Relaxed structures: Rb4Hg2O

Films of Rb4Hg2O were cut with (010) or (110) faces. Each has the bulk's composition, and bare surfaces. Indices refer to the conventional cell of the ordered crystal (C2/m). The in-plane lattice was held at the bulk's, and all atoms relaxed.

The (010) surface of Rb4Hg2O (C2/m), 10.7 Å film, relaxed in r2SCAN:
35
Lattice="7.2675 0.0731 0 -0.3887 17.3704 0 0 0 21.5402" pbc="T T F"
Rb 0.375 6.512 5.763
Rb 6.504 10.931 5.763
Hg 4.083 5.222 6.598
Hg 2.796 12.222 6.598
Rb 1.633 1.092 6.696
Rb 5.246 16.351 6.696
O -0.194 8.685 6.883
O 0 0 8.525
Rb 5.961 2.58 8.489
Rb 0.917 14.863 8.489
Hg 2.348 4.045 8.615
Hg 4.53 13.399 8.615
Rb 5.285 8.287 8.687
Rb 1.593 9.157 8.687
Rb 1.517 0.93 10.77
Hg 4.074 5.042 10.77
Rb 0.329 6.129 10.77
O -0.194 8.685 10.77
Rb 6.549 11.314 10.77
Hg 2.805 12.402 10.77
Rb 5.361 16.513 10.77
Hg 2.348 4.045 12.925
Rb 5.285 8.287 12.853
Rb 1.593 9.157 12.853
Hg 4.53 13.399 12.925
O 0 0 13.015
Rb 5.961 2.58 13.052
Rb 0.917 14.863 13.052
O -0.194 8.685 14.658
Rb 1.633 1.092 14.844
Rb 5.246 16.351 14.844
Hg 4.083 5.222 14.942
Hg 2.796 12.222 14.942
Rb 0.375 6.512 15.778
Rb 6.504 10.931 15.778

The (010) surface of Rb4Hg2O (C2/m), 10.7 Å film, relaxed in PBEsol:
35
Lattice="7.1969 0.0315 0 -0.4829 17.2326 0 0 0 21.5402" pbc="T T F"
Rb 0.408 6.472 5.844
Rb 6.306 10.793 5.844
Hg 4.075 4.801 6.355
Hg 2.639 12.463 6.355
Rb 1.661 1.059 6.766
Rb 5.053 16.206 6.766
O -0.241 8.616 6.929
Rb 5.935 2.524 8.53
Rb 0.779 14.74 8.53
O 0 0 8.552
Hg 2.394 4.051 8.57
Hg 4.32 13.213 8.57
Rb 5.218 8.015 8.704
Rb 1.497 9.249 8.704
Rb 1.524 0.942 10.77
Hg 4.08 4.88 10.77
Rb 0.451 6.106 10.77
O -0.241 8.616 10.77
Rb 6.263 11.158 10.77
Hg 2.634 12.384 10.77
Rb 5.19 16.322 10.77
Rb 5.218 8.015 12.836
Rb 1.497 9.249 12.836
O 0 0 12.988
Rb 5.935 2.524 13.01
Hg 2.394 4.051 12.97
Hg 4.32 13.213 12.97
Rb 0.779 14.74 13.01
O -0.241 8.616 14.611
Rb 1.661 1.059 14.774
Rb 5.053 16.206 14.774
Hg 4.075 4.801 15.185
Hg 2.639 12.463 15.185
Rb 0.408 6.472 15.697
Rb 6.306 10.793 15.697

The (110) surface of Rb4Hg2O (C2/m), 12.4 Å film, relaxed in r2SCAN:
21
Lattice="7.2674 0.0709 0 -0.1944 8.9452 0 0 0 25.0642" pbc="T T F"
Rb 5.311 0.527 7.043
Rb 0.654 3.217 7.208
Hg 4.211 3.982 8.372
O 0.103 1.073 8.537
Rb 0.943 7.6 8.491
Hg 4.476 6.675 9.4
Rb 1.805 2.015 10.5
Rb 5.656 1.092 10.656
Hg 2.82 5.686 11.636
Rb 6.522 4.675 11.739
O 0.02 2.085 12.532
Rb 0.592 8.512 13.325
Hg 4.294 7.501 13.428
Rb 1.652 3.15 14.408
Rb 5.504 2.226 14.565
Hg 2.638 6.512 15.665
O -0.063 3.097 16.528
Rb 6.171 5.587 16.573
Hg 3.097 0.26 16.692
Rb 6.654 1.025 17.856
Rb 1.997 3.715 18.021

The (110) surface of Rb4Hg2O (C2/m), 12.4 Å film, relaxed in PBEsol:
21
Lattice="7.1969 0.0306 0 -0.2414 8.8717 0 0 0 25.0642" pbc="T T F"
Rb 5.243 0.464 7.124
Rb 0.658 3.155 7.273
Hg 4.18 3.917 8.404
O 0.094 1.041 8.583
Rb 0.885 7.518 8.559
Hg 4.382 6.576 9.436
Rb 1.779 1.994 10.53
Rb 5.599 1.013 10.692
Hg 2.754 5.635 11.645
Rb 6.421 4.597 11.717
O 0.009 2.068 12.532
Rb 0.552 8.441 13.347
Hg 4.219 7.403 13.42
Rb 1.616 3.153 14.372
Rb 5.436 2.172 14.535
Hg 2.591 6.462 15.628
O -0.077 3.094 16.481
Rb 6.088 5.52 16.506
Hg 3.034 0.249 16.66
Rb 6.557 1.011 17.791
Rb 1.971 3.702 17.94
